Relaxed structures from a DFT study of interstitial Ta in Si2ON2 (Cmc21)

They can include metastable forms and reference structures, such as a clean host or a free molecule. Learned potentials proposed many of the starting structures, and made any amorphous part.

A periodic cell (N32O16Si32Ta, charge +2, atomic moments summing to 2.1 μB), relaxed in r2SCAN:
81
Lattice="8.8846 -5.5009 0 -8.8846 -5.5009 0 0 -5.5009 -9.712" pbc="T T T"
O -0.01 -15.367 -9.65
O -0.01 -9.794 -9.459
O -4.431 -12.643 -9.433
O 4.412 -12.642 -9.434
N -6.92 -11.693 -8.965
N -1.842 -11.736 -8.98
N 1.822 -11.736 -8.98
N 6.901 -11.693 -8.965
N -2.528 -8.958 -8.973
N 2.509 -8.958 -8.973
N -2.289 -14.368 -8.939
N 2.27 -14.368 -8.939
Ta -0.01 -13.289 -8.931
Si -6.097 -9.068 -7.273
Si 6.077 -9.067 -7.274
Si -2.939 -9.048 -7.304
Si 2.919 -9.048 -7.303
Si -1.583 -6.339 -7.286
Si 1.562 -6.339 -7.286
Si -1.656 -11.756 -7.231
Si 1.637 -11.757 -7.231
O -4.519 -9.391 -7.158
O 4.499 -9.39 -7.157
O -0.01 -11.974 -7.113
O -0.01 -6.699 -7.096
N -2.487 -13.053 -6.517
N 2.467 -13.054 -6.516
N -6.999 -10.316 -6.536
N -2.04 -10.281 -6.515
N 2.02 -10.282 -6.515
N 6.979 -10.315 -6.537
N -2.553 -7.55 -6.547
N 2.531 -7.55 -6.547
Si -1.592 -10.144 -4.853
Si 1.573 -10.144 -4.852
Si -2.897 -7.405 -4.866
Si 2.878 -7.405 -4.866
Si -1.569 -4.668 -4.854
Si 1.549 -4.668 -4.854
Si -6.028 -7.414 -4.838
Si 6.008 -7.413 -4.838
O -0.009 -9.815 -4.681
O -4.463 -7.072 -4.6
O 4.444 -7.071 -4.601
O -0.01 -4.325 -4.574
N -1.926 -11.675 -4.119
N 1.907 -11.676 -4.119
N -6.393 -8.934 -4.113
N -2.529 -8.918 -4.112
N 2.511 -8.918 -4.112
N 6.373 -8.934 -4.113
N -1.947 -6.182 -4.121
N 1.928 -6.182 -4.121
Si -2.919 -9.078 -2.458
Si 2.898 -9.078 -2.457
Si -1.579 -6.338 -2.458
Si 1.558 -6.338 -2.458
Si -7.321 -6.336 -2.448
Si 7.302 -6.336 -2.448
Si -2.866 -3.588 -2.442
Si 2.846 -3.588 -2.442
O -0.01 -12.111 -2.152
O -4.475 -9.41 -2.165
O 4.455 -9.41 -2.164
O -0.01 -6.691 -2.195
N -2.017 -10.334 -1.702
N 1.996 -10.335 -1.702
N -6.401 -7.577 -1.684
N -2.527 -7.569 -1.7
N 2.506 -7.569 -1.699
N 6.381 -7.577 -1.684
N -1.936 -4.831 -1.685
N 1.916 -4.832 -1.685
Si -7.278 -4.744 -0.063
Si 7.259 -4.744 -0.064
Si -2.881 -7.422 -0.042
Si 2.861 -7.422 -0.042
Si -1.562 -4.645 -0.028
Si 1.542 -4.645 -0.027
Si -2.893 -1.948 -0.021
Si 2.873 -1.948 -0.02

A periodic cell (N32O16Si32Ta, charge +4, atomic moments summing to 0.8 μB), relaxed in r2SCAN:
81
Lattice="8.8846 -5.5009 0 -8.8846 -5.5009 0 0 -5.5009 -9.712" pbc="T T T"
O -0.009 -15.127 -9.584
O -4.478 -12.587 -9.412
O 4.458 -12.585 -9.412
O -0.01 -9.875 -9.439
Ta -0.009 -13.102 -9.34
N -1.83 -11.753 -9.045
N 1.81 -11.754 -9.045
N -6.971 -11.664 -8.961
N 6.952 -11.664 -8.961
N -2.506 -8.936 -8.971
N 2.485 -8.935 -8.97
N -2.294 -14.32 -8.943
N 2.275 -14.319 -8.943
O -0.01 -12.313 -7.389
Si -1.674 -11.813 -7.267
Si 1.654 -11.812 -7.267
Si -6.06 -9.08 -7.257
Si -2.899 -9.056 -7.299
Si 2.879 -9.056 -7.298
Si 6.04 -9.081 -7.257
Si -1.573 -6.332 -7.266
Si 1.553 -6.332 -7.266
O -4.483 -9.42 -7.179
O 4.463 -9.42 -7.179
O -0.01 -6.686 -7.063
N -1.946 -10.312 -6.558
N 1.926 -10.312 -6.558
N -2.531 -13.057 -6.52
N 2.51 -13.057 -6.52
N -6.989 -10.311 -6.52
N 6.969 -10.311 -6.52
N -2.528 -7.56 -6.537
N 2.509 -7.559 -6.537
Si -1.581 -10.17 -4.858
Si 1.562 -10.169 -4.858
Si -2.858 -7.413 -4.851
Si 2.838 -7.413 -4.852
Si -5.982 -7.409 -4.831
Si 5.962 -7.409 -4.831
Si -1.558 -4.654 -4.834
Si 1.539 -4.654 -4.834
O -0.01 -9.836 -4.646
O -4.419 -7.046 -4.582
O 4.4 -7.046 -4.582
O -0.01 -4.26 -4.568
N -1.939 -11.69 -4.123
N 1.92 -11.69 -4.123
N -6.351 -8.943 -4.118
N -2.532 -8.945 -4.124
N 2.512 -8.944 -4.124
N 6.332 -8.943 -4.118
N -1.844 -6.212 -4.085
N 1.824 -6.212 -4.085
Si -2.921 -9.107 -2.472
Si 2.901 -9.107 -2.471
Si -7.329 -6.343 -2.455
Si 7.309 -6.343 -2.454
Si -1.598 -6.338 -2.403
Si 1.578 -6.337 -2.403
Si -2.885 -3.575 -2.445
Si 2.865 -3.575 -2.445
O -0.01 -12.123 -2.151
O -4.467 -9.426 -2.132
O 4.447 -9.427 -2.132
N -1.977 -10.325 -1.698
N 1.957 -10.325 -1.699
N -6.398 -7.57 -1.683
N -2.539 -7.588 -1.693
N 2.52 -7.587 -1.693
N 6.377 -7.57 -1.684
O -0.01 -6.764 -1.739
N -1.926 -4.813 -1.697
N 1.906 -4.813 -1.696
Si -2.963 -7.417 -0.056
Si 2.944 -7.416 -0.056
Si -7.259 -4.71 -0.055
Si 7.24 -4.71 -0.055
Si -1.572 -4.609 -0.044
Si 1.552 -4.609 -0.044
Si -2.851 -1.922 -0.018
Si 2.831 -1.922 -0.018

A periodic cell (N32O16Si32Ta, charge -5), relaxed in r2SCAN:
81
Lattice="8.8846 -5.5009 0 -8.8846 -5.5009 0 0 -5.5009 -9.712" pbc="T T T"
Si -7.171 -10.214 -9.678
Si 2.838 -7.57 -9.675
Si -2.677 -7.382 -9.675
O -4.507 -12.644 -9.54
O 4.589 -12.623 -9.518
O 0.176 -15.261 -9.414
Ta -0.085 -12.54 -9.241
N 2.094 -11.7 -9.006
N -2.181 -11.582 -8.994
N 7.07 -11.553 -9.011
N -6.218 -8.967 -8.975
N -2.363 -8.928 -8.974
N -6.932 -11.754 -8.944
N 2.441 -9.062 -8.935
N 5.928 -9.078 -8.911
Si -1.573 -6.258 -7.35
Si 2.754 -9.234 -7.273
Si -5.948 -9.065 -7.273
Si -2.765 -9.126 -7.339
Si 1.584 -6.371 -7.278
Si -1.301 -11.993 -7.242
Si 1.133 -12.045 -7.208
Si 5.841 -9.068 -7.233
O -4.367 -9.375 -7.027
O 0 -6.55 -6.979
O 4.309 -9.462 -6.791
N -2.453 -7.557 -6.585
N -2.608 -13.062 -6.509
N 2.458 -13.124 -6.505
N -6.835 -10.378 -6.536
N -1.877 -10.352 -6.548
N 1.807 -10.432 -6.522
N 6.871 -10.293 -6.533
N 2.417 -7.664 -6.52
O -0.08 -12.122 -5.946
Si 1.499 -10.287 -4.864
Si -1.554 -10.22 -4.891
Si -6.029 -7.472 -4.874
Si 2.832 -7.52 -4.863
Si -2.858 -7.435 -4.924
Si -1.587 -4.665 -4.883
Si 1.596 -4.728 -4.879
Si 5.997 -7.414 -4.85
O -4.442 -7.143 -4.667
O 0.013 -4.412 -4.693
O 4.394 -7.177 -4.566
O -0.018 -9.831 -4.447
N -2.512 -8.941 -4.168
N -6.402 -8.984 -4.098
N 2.478 -9.026 -4.101
N 6.443 -8.907 -4.085
N 1.922 -6.253 -4.119
N -1.972 -6.176 -4.144
N 2.009 -11.729 -4.044
N -2.065 -11.636 -4.035
Si -2.925 -9.054 -2.494
Si 2.931 -9.127 -2.445
Si -7.277 -6.373 -2.397
Si 1.531 -6.408 -2.429
Si -1.632 -6.349 -2.449
Si 7.301 -6.221 -2.385
Si 2.803 -3.676 -2.413
Si -2.76 -3.559 -2.397
O -0.053 -6.874 -2.318
O 4.398 -4.001 -2.258
O 0.008 -12.026 -2.216
O 4.522 -9.378 -2.218
N -2.735 -7.497 -1.805
N -1.92 -10.189 -1.672
N -6.449 -7.672 -1.651
N 2.534 -7.625 -1.694
N 6.471 -7.538 -1.663
N 1.85 -4.899 -1.72
N -1.834 -4.815 -1.731
N 2.075 -10.389 -1.638
O 0.034 -3.574 -0.166
Si -1.499 -9.658 -0.003
Si -2.849 -7.479 -0.004
Si 3.006 -7.395 -0.007
Si 1.229 -4.773 -0.003
Si -1.242 -4.709 -0.015

A periodic cell (N32O16Si32Ta, charge -4, atomic moments summing to 0.7 μB), relaxed in r2SCAN:
81
Lattice="8.8846 -5.5009 0 -8.8846 -5.5009 0 0 -5.5009 -9.712" pbc="T T T"
O 0 -15.164 -9.548
O -4.487 -12.581 -9.506
O 4.49 -12.588 -9.504
O 0.003 -9.974 -9.512
N -2.581 -14.44 -9.004
N 2.577 -14.439 -8.999
N -7.02 -11.67 -9.021
N -1.986 -11.699 -8.954
N 1.992 -11.697 -8.952
N 7.021 -11.671 -9.03
N -2.434 -8.913 -8.97
N 2.437 -8.911 -8.968
O -0.005 -7.506 -7.574
Si -1.592 -11.879 -7.293
Si 1.598 -11.877 -7.291
Si -5.917 -9.148 -7.297
Si 5.919 -9.149 -7.301
Si -2.731 -9.009 -7.28
Si 2.732 -9.004 -7.277
Si -1.23 -6.331 -7.31
Si 1.219 -6.331 -7.304
O 0.003 -12.305 -7.11
O -4.308 -9.308 -7.089
O 4.31 -9.295 -7.081
Ta -0.003 -4.209 -6.801
N -2.548 -13.09 -6.558
N 2.557 -13.086 -6.555
N -6.667 -10.426 -6.565
N 6.665 -10.435 -6.583
N -1.871 -10.341 -6.552
N 1.875 -10.339 -6.55
N -2.364 -7.541 -6.526
N 2.356 -7.539 -6.522
Si -1.579 -10.174 -4.865
Si 1.581 -10.174 -4.864
Si -5.991 -7.478 -4.865
Si 5.997 -7.482 -4.868
Si 2.81 -7.35 -4.901
Si -2.807 -7.347 -4.903
Si -1.22 -4.598 -4.786
Si 1.243 -4.6 -4.801
O 4.418 -7.122 -4.653
O 0.001 -9.901 -4.571
O -4.413 -7.115 -4.647
N -1.987 -11.683 -4.127
N 1.988 -11.682 -4.124
N -6.395 -8.938 -4.091
N -2.48 -8.91 -4.13
N 2.482 -8.911 -4.128
N 6.404 -8.94 -4.09
N -1.908 -6.158 -4.093
N 1.918 -6.158 -4.091
O 0.009 -4.521 -3.519
Si -2.854 -9.042 -2.46
Si 2.856 -9.043 -2.457
Si -7.298 -6.322 -2.453
Si -1.523 -6.281 -2.452
Si 1.526 -6.28 -2.452
Si 7.298 -6.321 -2.456
Si -2.865 -3.578 -2.455
Si 2.866 -3.576 -2.453
O 0 -12.118 -2.25
O -4.427 -9.366 -2.196
O 4.428 -9.371 -2.198
O 0.002 -6.729 -2.028
N -1.938 -10.299 -1.708
N 1.939 -10.3 -1.705
N -6.401 -7.567 -1.684
N 6.399 -7.567 -1.688
N -2.496 -7.541 -1.696
N 2.499 -7.542 -1.694
N -2.026 -4.837 -1.634
N 2.032 -4.838 -1.633
Si -2.914 -7.425 -0.035
Si 2.915 -7.426 -0.032
Si -7.309 -4.654 -0.006
Si -1.588 -4.693 -0.004
Si 1.593 -4.692 -0.003
Si 7.307 -4.653 -0.01
Si -2.799 -1.894 -0.003
Si 2.8 -1.891 0.001

A periodic cell (N32O16Si32Ta, charge +4, atomic moments summing to 0.8 μB), relaxed in r2SCAN:
81
Lattice="8.8846 -5.5009 0 -8.8846 -5.5009 0 0 -5.5009 -9.712" pbc="T T T"
Si -7.21 -10.127 -9.709
O 4.423 -12.13 -9.584
O -4.465 -13.171 -9.498
Ta 4.414 -9.983 -9.496
O 0.093 -15.313 -9.41
O -0.14 -9.819 -9.413
N -2.513 -14.522 -8.997
N 2.614 -14.378 -8.956
N 2.46 -9.012 -8.995
N -2.658 -8.879 -8.96
N -6.823 -11.639 -8.932
N -2.107 -11.643 -8.935
N 1.923 -11.64 -8.938
N 6.932 -11.648 -8.942
O 4.417 -9.528 -7.448
Si -1.649 -11.792 -7.269
Si 1.5 -11.839 -7.251
Si -1.542 -6.34 -7.253
Si 1.607 -6.287 -7.265
Si 2.74 -9.079 -7.238
Si 6.097 -9.083 -7.24
Si -6.011 -9.036 -7.244
Si -2.914 -9.039 -7.247
O -0.079 -12.17 -7.119
O 0.036 -6.661 -7.11
O -4.463 -9.366 -6.938
N -2.583 -13.064 -6.537
N 2.462 -13.036 -6.507
N -6.955 -10.283 -6.526
N -1.97 -10.286 -6.529
N 1.877 -10.316 -6.503
N 6.961 -10.319 -6.505
N 2.539 -7.56 -6.535
N -2.502 -7.539 -6.509
Si -1.612 -10.148 -4.852
Si 1.506 -10.148 -4.813
Si -6.023 -7.377 -4.835
Si -2.9 -7.38 -4.837
Si 2.859 -7.405 -4.831
Si 5.982 -7.408 -4.833
Si -1.55 -4.649 -4.817
Si 1.57 -4.644 -4.849
O -0.054 -9.789 -4.567
O 4.421 -7.07 -4.575
O -4.461 -7.011 -4.598
O 0.011 -4.285 -4.573
N -1.95 -11.673 -4.112
N 1.884 -11.67 -4.091
N -6.331 -8.929 -4.086
N -2.597 -8.933 -4.09
N 2.481 -8.921 -4.106
N 6.358 -8.925 -4.109
N -1.92 -6.173 -4.094
N 1.91 -6.167 -4.107
Si 7.301 -6.34 -2.452
Si -2.847 -9.061 -2.425
Si 2.862 -9.07 -2.44
Si -7.355 -6.292 -2.427
Si -1.571 -6.292 -2.428
Si 1.543 -6.337 -2.448
Si -2.909 -3.57 -2.442
Si 2.809 -3.558 -2.421
O 4.419 -9.389 -2.162
O -0.028 -12.123 -2.115
O -0.014 -6.613 -2.11
O 4.423 -3.945 -1.887
N 1.947 -10.302 -1.668
N -6.424 -7.553 -1.677
N -2.502 -7.555 -1.68
N 2.487 -7.551 -1.678
N 6.354 -7.553 -1.683
N -1.994 -4.803 -1.671
N -1.977 -10.329 -1.64
N 1.941 -4.826 -1.633
Si -2.83 -7.423 -0.03
Si 2.818 -7.372 -0.025
Si 1.374 -4.706 -0.017
Si 7.467 -4.71 -0.021
Si -1.721 -4.631 0
Si -2.856 -1.873 -0.029
Si 2.786 -1.916 -0.027

A periodic cell (N32O16Si32Ta, charge +4, atomic moments summing to 0.8 μB), relaxed in r2SCAN:
81
Lattice="8.8846 -5.5009 0 -8.8846 -5.5009 0 0 -5.5009 -9.712" pbc="T T T"
O -4.47 -12.179 -9.592
O 4.45 -13.2 -9.484
Ta -4.389 -10.048 -9.457
O -0.099 -15.335 -9.412
O 0.128 -9.9 -9.397
N -2.613 -14.38 -8.96
N -6.971 -11.695 -8.95
N -6.369 -9.073 -9.009
N -2.458 -9.008 -8.99
N 2.63 -8.924 -8.97
N 2.099 -11.695 -8.944
N -2.042 -11.604 -8.938
N 6.798 -11.644 -8.936
O -4.423 -9.547 -7.433
Si -1.548 -11.837 -7.258
Si 1.616 -11.832 -7.286
Si 2.889 -9.081 -7.257
Si 1.515 -6.38 -7.26
Si -1.631 -6.291 -7.268
O 0.031 -12.184 -7.181
Si -6.116 -9.124 -7.247
Si -2.749 -9.076 -7.235
Si 5.992 -9.045 -7.249
O -0.067 -6.685 -7.106
O 4.444 -9.39 -6.959
N 2.536 -13.108 -6.545
N -2.496 -13.042 -6.511
N -6.975 -10.363 -6.511
N -1.892 -10.316 -6.5
N 1.951 -10.332 -6.536
N 6.938 -10.286 -6.529
N -2.567 -7.557 -6.534
N 2.47 -7.585 -6.516
Si 1.594 -10.188 -4.857
Si -1.591 -4.652 -4.85
Si -1.525 -10.156 -4.812
Si -6.014 -7.448 -4.843
Si -2.888 -7.411 -4.831
Si 2.876 -7.425 -4.845
Si 5.997 -7.388 -4.837
Si 1.531 -4.693 -4.823
O 0.041 -9.809 -4.574
O -4.455 -7.095 -4.583
O 4.432 -7.034 -4.604
O -0.026 -4.313 -4.579
N -1.915 -11.677 -4.095
N 1.91 -11.72 -4.122
N -6.37 -8.97 -4.118
N 2.593 -8.982 -4.095
N -2.497 -8.926 -4.106
N 6.311 -8.937 -4.088
N -1.94 -6.174 -4.108
N 1.893 -6.22 -4.103
Si -7.341 -6.378 -2.462
Si -1.554 -6.347 -2.454
Si -2.882 -9.077 -2.443
Si 2.836 -9.113 -2.424
Si 1.555 -6.34 -2.435
Si 7.321 -6.303 -2.43
Si -2.831 -3.573 -2.421
Si 2.885 -3.608 -2.45
O -4.438 -9.394 -2.156
O -0.012 -12.155 -2.116
O -0.003 -6.66 -2.118
O -4.434 -3.993 -1.87
N 1.943 -10.371 -1.657
N -1.962 -10.307 -1.67
N -6.401 -7.596 -1.692
N -2.511 -7.554 -1.684
N 2.491 -7.6 -1.688
N 6.381 -7.558 -1.682
N -1.918 -4.821 -1.655
N 1.98 -4.849 -1.678
Si 2.822 -7.474 -0.038
Si -2.859 -7.39 -0.036
Si -7.477 -4.749 -0.032
Si -1.393 -4.706 -0.03
Si 1.709 -4.686 -0.007
Si 7.203 -4.636 0
Si -2.812 -1.924 -0.029
Si 2.812 -1.917 -0.04

A periodic cell (N32O16Si32Ta, charge +3, atomic moments summing to 1.5 μB), relaxed in r2SCAN:
81
Lattice="8.8846 -5.5009 0 -8.8846 -5.5009 0 0 -5.5009 -9.712" pbc="T T T"
Si -7.311 -10.218 -9.697
Si -1.545 -10.217 -9.695
O 4.456 -12.571 -9.538
O -0.007 -15.403 -9.385
O -4.431 -12.557 -9.424
O 0.038 -9.903 -9.388
Ta 4.456 -10.588 -8.966
N 2.667 -9.018 -8.956
N 6.245 -9.015 -8.958
N 2.477 -14.455 -8.924
N -6.946 -11.729 -8.94
N -1.917 -11.725 -8.939
N 2.229 -11.597 -8.896
N 6.677 -11.588 -8.896
N -2.442 -8.948 -8.923
Si -1.512 -11.816 -7.269
Si 1.538 -6.32 -7.27
O 0.073 -12.179 -7.153
Si 1.649 -11.839 -7.227
Si -5.999 -9.11 -7.242
Si -2.853 -9.103 -7.242
Si 2.802 -9.042 -7.194
Si 6.104 -9.036 -7.195
O -0.048 -6.669 -7.156
Si -1.624 -6.33 -7.228
O -4.425 -9.462 -7.072
O 4.456 -9.443 -7.134
N 2.564 -13.081 -6.499
N -2.446 -13.048 -6.495
N -6.964 -10.327 -6.508
N -1.885 -10.319 -6.509
N 1.956 -10.321 -6.481
N 6.955 -10.313 -6.481
N -2.537 -7.572 -6.499
N 2.465 -7.556 -6.492
Si -1.547 -10.17 -4.826
Si 1.576 -10.182 -4.794
Si -5.983 -7.432 -4.813
Si -2.872 -7.425 -4.812
Si 2.877 -7.418 -4.812
Si 6.031 -7.411 -4.812
Si -1.547 -4.673 -4.796
Si 1.576 -4.676 -4.826
O 0.016 -9.831 -4.553
O 4.453 -7.085 -4.629
O 0.015 -4.325 -4.559
O -4.428 -7.073 -4.531
N -1.91 -11.688 -4.079
N 1.939 -11.707 -4.078
N -6.342 -8.958 -4.087
N -2.51 -8.95 -4.085
N 2.541 -8.95 -4.081
N 6.373 -8.942 -4.082
N -1.913 -6.197 -4.077
N 1.93 -6.196 -4.079
Si -2.864 -9.099 -2.422
Si 2.886 -9.113 -2.41
Si -7.297 -6.359 -2.407
Si -1.563 -6.351 -2.405
Si 1.552 -6.351 -2.423
Si 7.359 -6.347 -2.424
Si -2.858 -3.605 -2.411
Si 2.893 -3.604 -2.423
O 0.025 -12.179 -2.114
O 4.457 -9.381 -2.103
O -0.001 -6.672 -2.109
O 4.458 -3.975 -2.095
N -1.926 -10.339 -1.659
N -6.361 -7.603 -1.652
N -2.501 -7.595 -1.653
N 2.466 -7.6 -1.66
N 6.44 -7.593 -1.66
N 1.961 -4.845 -1.657
N 1.955 -10.347 -1.648
N -1.927 -4.837 -1.647
Si 2.825 -7.517 -0.022
Si -2.883 -7.397 -0.003
Si 1.576 -4.674 -0.016
Si 7.339 -4.668 -0.017
Si -2.797 -2.012 -0.02
Si 2.907 -1.9 -0.003

A periodic cell (N32O16Si32Ta, charge +2, atomic moments summing to 2.1 μB), relaxed in r2SCAN:
81
Lattice="8.8846 -5.5009 0 -8.8846 -5.5009 0 0 -5.5009 -9.712" pbc="T T T"
Si 2.829 -12.955 -9.699
Si -2.908 -12.916 -9.685
Si 1.556 -10.186 -9.709
Si 7.294 -10.17 -9.702
Si -1.605 -10.146 -9.694
O -4.476 -12.59 -9.451
O 4.39 -12.597 -9.456
O -0.02 -9.838 -9.521
O -0.027 -15.348 -9.431
N 2.476 -14.477 -8.972
N -2.528 -14.432 -8.959
N -6.995 -11.726 -8.98
N -1.962 -11.675 -8.964
N 1.876 -11.72 -8.976
N 6.898 -11.677 -8.966
N 2.501 -8.962 -8.971
N -2.538 -8.917 -8.955
Si 1.537 -11.873 -7.303
Si -1.607 -11.844 -7.296
Si -6.062 -9.129 -7.299
Si -2.941 -9.086 -7.304
Si 2.874 -9.113 -7.311
Si 5.996 -9.091 -7.289
Si 1.527 -6.377 -7.314
Si -1.612 -6.34 -7.305
O -0.038 -12.133 -7.004
O -4.494 -9.443 -7.023
O 4.435 -9.423 -7.016
O -0.047 -6.721 -7.045
N 1.976 -10.375 -6.559
N 2.467 -7.61 -6.551
N -2.533 -13.078 -6.53
N 2.454 -13.12 -6.542
N -6.996 -10.372 -6.542
N -2.02 -10.333 -6.547
N 6.929 -10.332 -6.532
N -2.573 -7.566 -6.549
Si -1.628 -10.251 -4.91
Si 1.612 -10.268 -4.912
Si -6.059 -7.492 -4.875
Si 2.843 -7.465 -4.893
Si -2.93 -7.418 -4.893
Si 5.962 -7.439 -4.866
Si 1.513 -4.692 -4.883
Si -1.596 -4.64 -4.873
O -0.008 -9.852 -4.761
O -4.481 -7.171 -4.564
O 4.387 -7.104 -4.589
O -0.036 -4.325 -4.591
N -1.997 -11.691 -4.098
N 1.911 -11.74 -4.114
N -6.404 -9.005 -4.118
N -2.299 -8.859 -4.081
N 2.376 -8.948 -4.1
N 6.326 -8.95 -4.104
Ta -0.145 -7.783 -4.091
N 1.784 -6.288 -4.128
N -1.903 -6.22 -4.112
Si 2.892 -3.589 -2.45
Si -2.831 -9.07 -2.41
Si 2.797 -9.112 -2.42
Si -7.349 -6.375 -2.43
Si -1.692 -6.258 -2.363
Si 1.608 -6.305 -2.384
Si 7.281 -6.342 -2.417
Si -2.948 -3.547 -2.428
O -4.405 -9.411 -2.32
O -0.047 -6.518 -2.272
O -0.038 -12.216 -2.217
O 4.372 -9.414 -2.225
N 1.876 -10.353 -1.686
N -1.927 -10.314 -1.674
N -6.386 -7.594 -1.692
N -2.528 -7.551 -1.652
N 2.435 -7.6 -1.666
N 6.309 -7.547 -1.679
N 1.998 -4.829 -1.662
N -2.03 -4.775 -1.649
Si -7.356 -4.706 -0.003
Si -2.925 -1.908 0.001
Si 2.848 -1.943 -0.011

A periodic cell (N32O16Si32Ta, charge +1), relaxed in r2SCAN:
81
Lattice="8.8846 -5.5009 0 -8.8846 -5.5009 0 0 -5.5009 -9.712" pbc="T T T"
Si -1.603 -10.188 -9.684
Si 1.646 -10.177 -9.683
Si -2.755 -7.438 -9.709
Si 2.801 -7.432 -9.708
O 0.021 -15.298 -9.561
O -4.496 -12.603 -9.614
O 4.542 -12.606 -9.61
O 0.021 -10.053 -9.489
N -2.517 -14.426 -8.984
N 2.555 -14.416 -8.983
N -6.936 -11.653 -8.965
N -2.024 -11.682 -8.956
N 2.073 -11.671 -8.955
N 6.986 -11.661 -8.966
N -2.483 -8.943 -8.933
N 2.528 -8.934 -8.929
Si -1.561 -11.834 -7.307
Si 1.609 -11.827 -7.307
Si -5.977 -9.073 -7.304
Si -2.849 -9.078 -7.266
Si 2.894 -9.072 -7.263
Si 6.02 -9.079 -7.304
Si -1.539 -6.32 -7.297
Si 1.588 -6.312 -7.296
O 0.024 -12.157 -7.142
O -4.415 -9.399 -7.013
O 4.458 -9.401 -7.008
O 0.025 -6.645 -7.021
N -2.484 -13.068 -6.553
N 2.534 -13.059 -6.552
N -6.902 -10.31 -6.567
N 6.944 -10.318 -6.567
N -1.903 -10.318 -6.539
N 1.943 -10.31 -6.538
N -2.466 -7.562 -6.543
N 2.517 -7.553 -6.542
Si -1.554 -10.16 -4.872
Si 1.597 -10.153 -4.871
Si -5.954 -7.41 -4.897
Si -2.829 -7.397 -4.877
Si 2.877 -7.392 -4.875
Si 6.003 -7.418 -4.898
Si -1.544 -4.651 -4.91
Si 1.588 -4.644 -4.91
O 0.022 -4.288 -4.777
O 0.021 -9.881 -4.571
O -4.396 -7.057 -4.615
O 4.446 -7.066 -4.611
N -6.328 -8.927 -4.163
N 6.371 -8.936 -4.162
N -1.965 -11.672 -4.128
N 2.014 -11.664 -4.127
N -2.483 -8.917 -4.118
N 2.522 -8.909 -4.115
N -1.888 -6.161 -4.126
N 1.94 -6.152 -4.125
Si -2.883 -9.045 -2.453
Si 2.927 -9.039 -2.451
Si -7.24 -6.256 -2.483
Si -1.526 -6.345 -2.462
Si 1.575 -6.337 -2.461
Si 7.284 -6.263 -2.484
Si -2.809 -3.583 -2.493
Si 2.853 -3.577 -2.493
O 0.023 -12.132 -2.271
O -4.465 -9.337 -2.175
O 4.508 -9.339 -2.177
O 0.025 -6.717 -2.191
N -1.98 -10.311 -1.688
N 2.02 -10.303 -1.687
N -6.585 -7.636 -1.661
N 6.629 -7.642 -1.662
N -2.494 -7.54 -1.7
N 2.543 -7.532 -1.7
N -1.833 -4.788 -1.698
N 1.877 -4.781 -1.697
Ta 0.025 -3.119 -1.582
Si -2.911 -7.42 -0.03
Si 2.956 -7.411 -0.03
Si -7.281 -4.642 -0.01
Si 7.324 -4.649 -0.011

A periodic cell (N32O16Si32Ta, charge +1), relaxed in r2SCAN:
81
Lattice="8.8846 -5.5009 0 -8.8846 -5.5009 0 0 -5.5009 -9.712" pbc="T T T"
Si -7.357 -10.224 -9.652
Si 7.348 -10.223 -9.654
O -4.416 -12.694 -9.456
O 4.403 -12.672 -9.468
O -0.013 -9.856 -9.476
N -6.909 -11.766 -9.017
N 6.904 -11.773 -9.018
N -1.94 -11.701 -8.961
N 1.921 -11.698 -8.963
N -2.521 -8.983 -8.969
N 2.489 -8.979 -8.969
N -2.412 -14.416 -8.877
N 2.41 -14.415 -8.884
Ta -0.011 -14.968 -7.579
Si -1.618 -6.301 -7.359
Si 1.604 -6.296 -7.36
Si -1.589 -11.871 -7.294
Si 1.569 -11.866 -7.295
Si -2.81 -9.104 -7.287
Si 2.79 -9.101 -7.289
Si -5.931 -9.038 -7.259
Si 5.914 -9.044 -7.259
O -0.01 -12.425 -7.148
O -0.006 -6.367 -7.051
O -4.39 -9.435 -7.004
O 4.37 -9.438 -7.017
N -2.58 -13.045 -6.51
N 2.561 -13.039 -6.513
N -6.951 -10.268 -6.544
N -1.862 -10.346 -6.536
N 1.841 -10.341 -6.537
N 6.933 -10.274 -6.543
N -2.439 -7.58 -6.54
N 2.43 -7.575 -6.54
Si -2.837 -7.453 -4.859
Si 2.822 -7.45 -4.858
Si -1.569 -10.209 -4.835
Si 1.549 -10.206 -4.837
Si -5.984 -7.417 -4.829
Si 5.967 -7.422 -4.827
Si -1.605 -4.682 -4.837
Si 1.587 -4.677 -4.838
O -0.009 -4.286 -4.81
O -0.01 -9.884 -4.556
O -4.406 -7.11 -4.606
O 4.391 -7.111 -4.599
N -1.959 -11.712 -4.085
N 1.946 -11.706 -4.085
N -2.496 -8.963 -4.103
N 2.475 -8.959 -4.104
N 6.356 -8.953 -4.107
N -6.377 -8.947 -4.108
N -1.918 -6.199 -4.108
N 1.901 -6.195 -4.109
Si -2.868 -9.133 -2.419
Si 2.848 -9.126 -2.419
Si -7.311 -6.35 -2.402
Si -1.577 -6.37 -2.424
Si 1.556 -6.365 -2.426
Si 7.296 -6.354 -2.401
Si -2.893 -3.623 -2.434
Si 2.874 -3.619 -2.435
O -0.007 -12.168 -2.164
O -4.447 -9.445 -2.191
O 4.426 -9.435 -2.191
O -0.01 -6.685 -2.182
N -6.378 -7.617 -1.694
N -2.493 -7.615 -1.673
N 2.474 -7.607 -1.675
N 6.369 -7.624 -1.693
N -1.955 -4.858 -1.686
N 1.929 -4.851 -1.689
N -2.006 -10.379 -1.633
N 1.987 -10.374 -1.633
O -0.006 -9.549 -0.141
Si -2.838 -7.447 -0.005
Si 2.825 -7.44 -0.009
Si -1.579 -4.698 -0.018
Si 1.552 -4.695 -0.019
Si -2.921 -1.996 -0.041
Si 2.906 -1.998 -0.04
